Relaxed structures: Mo3VSeTe7

One point defect at a time was put into Mo3VSeTe7: Mo vacancy (site 2 of 3); V-on-Te antisite (site 5 of 7). The perfect cell has 36 atoms. Its lattice was held, and the atoms relaxed.

Mo3VSeTe7 (P3m1), spin-polarized, relaxed in rev-vdW-DF2 (VASP):
{"group": "P3m1", "cell": {"a": 3.514, "c": 27.607}, "sites": [["Mo", "1a", 0, 0, 0.1206], ["Mo", "1a", 0, 0, 0.6267], ["Mo", "1b", "1/3", "2/3", 0.8823], ["Se", "1a", 0, 0, 0.9398], ["Te", "1a", 0, 0, 0.3095], ["Te", "1a", 0, 0, 0.4375], ["Te", "1a", 0, 0, 0.8157], ["Te", "1b", "1/3", "2/3", 0.0547], ["Te", "1b", "1/3", "2/3", 0.1867], ["Te", "1b", "1/3", "2/3", 0.5605], ["Te", "1b", "1/3", "2/3", 0.6926], ["V", "1b", "1/3", "2/3", 0.3734]]}

A neutral Mo vacancy (site 2 of 3) in Mo3VSeTe7 (P3m1), 36-atom cell, spin-polarized, relaxed in rev-vdW-DF2 (VASP) (doubtful):
{"group": "P31m", "cell": {"a": 6.087, "c": 27.607}, "sites": [["Mo", "1a", 0, 0, 0.8785], ["Mo", "2b", "1/3", "2/3", 0.3754], ["Mo", "2b", "1/3", "2/3", 0.8785], ["Mo", "3c", 0, 0.6661, 0.1171], ["Se", "1a", 0, 0, 0.0599], ["Se", "2b", "1/3", "2/3", 0.0597], ["Te", "1a", 0, 0, 0.1837], ["Te", "1a", 0, 0, 0.5628], ["Te", "1a", 0, 0, 0.6902], ["Te", "2b", "1/3", "2/3", 0.184], ["Te", "2b", "1/3", "2/3", 0.562], ["Te", "2b", "1/3", "2/3", 0.6902], ["Te", "3c", 0, 0.6666, 0.8125], ["Te", "3c", 0, 0.6667, 0.9445], ["Te", "3c", 0, 0.6806, 0.4404], ["Te", "3c", 0, 0.681, 0.3098], ["V", "3c", 0, 0.666, 0.6262]]}

A neutral V-on-Te antisite (site 5 of 7) in Mo3VSeTe7 (P3m1), 36-atom cell, spin-polarized, relaxed in r2SCAN+rVV10 (VASP) (doubtful):
{"group": "P31m", "cell": {"a": 6.113, "c": 28.032}, "sites": [["Mo", "1a", 0, 0, 0.3711], ["Mo", "1a", 0, 0, 0.881], ["Mo", "2b", "1/3", "2/3", 0.3718], ["Mo", "2b", "1/3", "2/3", 0.8804], ["Mo", "3c", 0, 0.6667, 0.1183], ["Se", "1a", 0, 0, 0.0621], ["Se", "2b", "1/3", "2/3", 0.0621], ["Te", "1a", 0, 0, 0.183], ["Te", "1a", 0, 0, 0.672], ["Te", "2b", "1/3", "2/3", 0.1829], ["Te", "2b", "1/3", "2/3", 0.5574], ["Te", "2b", "1/3", "2/3", 0.6961], ["Te", "3c", 0, 0.6657, 0.3073], ["Te", "3c", 0, 0.666, 0.9449], ["Te", "3c", 0, 0.6682, 0.8164], ["Te", "3c", 0, 0.6688, 0.4359], ["V", "1a", 0, 0, 0.579], ["V", "3c", 0, 0.5958, 0.6273]]}

A neutral V-on-Te antisite (site 5 of 7) in Mo3VSeTe7 (P3m1), 36-atom cell, spin-polarized, relaxed in rev-vdW-DF2 (VASP) (doubtful):
{"group": "P31m", "cell": {"a": 6.087, "c": 27.607}, "sites": [["Mo", "1a", 0, 0, 0.3715], ["Mo", "1a", 0, 0, 0.879], ["Mo", "2b", "1/3", "2/3", 0.3724], ["Mo", "2b", "1/3", "2/3", 0.8785], ["Mo", "3c", 0, 0.6667, 0.1179], ["Se", "1a", 0, 0, 0.0602], ["Se", "2b", "1/3", "2/3", 0.0602], ["Te", "1a", 0, 0, 0.1843], ["Te", "1a", 0, 0, 0.6807], ["Te", "2b", "1/3", "2/3", 0.1843], ["Te", "2b", "1/3", "2/3", 0.5581], ["Te", "2b", "1/3", "2/3", 0.6949], ["Te", "3c", 0, 0.6656, 0.3062], ["Te", "3c", 0, 0.666, 0.9446], ["Te", "3c", 0, 0.6681, 0.8127], ["Te", "3c", 0, 0.6689, 0.4381], ["V", "1a", 0, 0, 0.5886], ["V", "3c", 0, 0.6212, 0.6267]]}
